Cubic CaLaZn4 from first principles

CaLaZn4 was modelled from CaYZn4 (F-43m) by replacing Y by La.

Our DFT code relaxed the cell in r2SCAN, with our DFT code's soft PAW datasets, plane waves to 500 eV, Gaussian smearing of 0.1 eV. A copy was also relaxed with PBEsol (our DFT code).

Computing times, on virtual CPUs of a shared AMD EPYC server
Method | k-points | One run
r2SCAN (our DFT code) | 9×9×9 | 48 s on 1 CPU
PBEsol (our DFT code) | 9×9×9 | 27 s on 1 CPU
TPSS (VASP) | 9×9×9 | not given
HSE06 (our DFT code) | 7×7×7 | 61 s on 4 CPUs
One run is the wall time to compute the 6-atom cell from scratch, at fixed geometry with those k-points, plus any analysis of its bands, orbitals and charges, which differs between methods.

The plasma energy is the unscreened one, from the bands' slopes on the Fermi surface, which was sampled on a fine grid of its own, and not on the k-mesh. It is not the plasmon's energy, which is shifted by transitions between bands. Among metals that have been measured, Drude fits to optical data mostly come within 10% of such values for simple and noble metals. They are up to about 40% lower for transition metals and their compounds, and lower still for strongly correlated ones. The resistivity is only the part that phonons cause in a perfect, ordered crystal, by the Boltzmann equation with harmonic phonons and no thermal expansion. In tests, half of 74 compounds measured 1.1 to 2 times r2SCAN's value, or 1.2 to 2.1 times PBEsol's, in part from their defects. A quarter measured more, carbides often several times as much, and a few about a third less than was computed.

The crystal is cubic (F-43m). Its primitive cell in extended XYZ format, in Å:
6
Lattice="0 3.9363 3.9363 3.9363 0 3.9363 3.9363 3.9363 0" pbc="T T T"
Ca 0 0 0
Zn 4.916 2.957 4.916
Zn 4.916 4.916 2.957
Zn 2.957 2.957 2.957
Zn 2.957 4.916 4.916
La 5.904 5.904 5.904

At 0 K, r2SCAN finds no imaginary vibration in a supercell of 48 atoms.

Method | Formation energy (eV/atom) | Volume per atom (Å³) | Resistivity from phonons at 300 K (mean over directions), in μΩ cm | Drude plasma energy (mean over directions), in eV
r2SCAN | −0.304 | 20.33 | 32.3 | 4.27
PBEsol | −0.281 | 19.67 | 28.6 | 4.20

It has no band gap in r2SCAN, and the states at the Fermi level are mainly La d and Zn p. It has none in HSE06 either.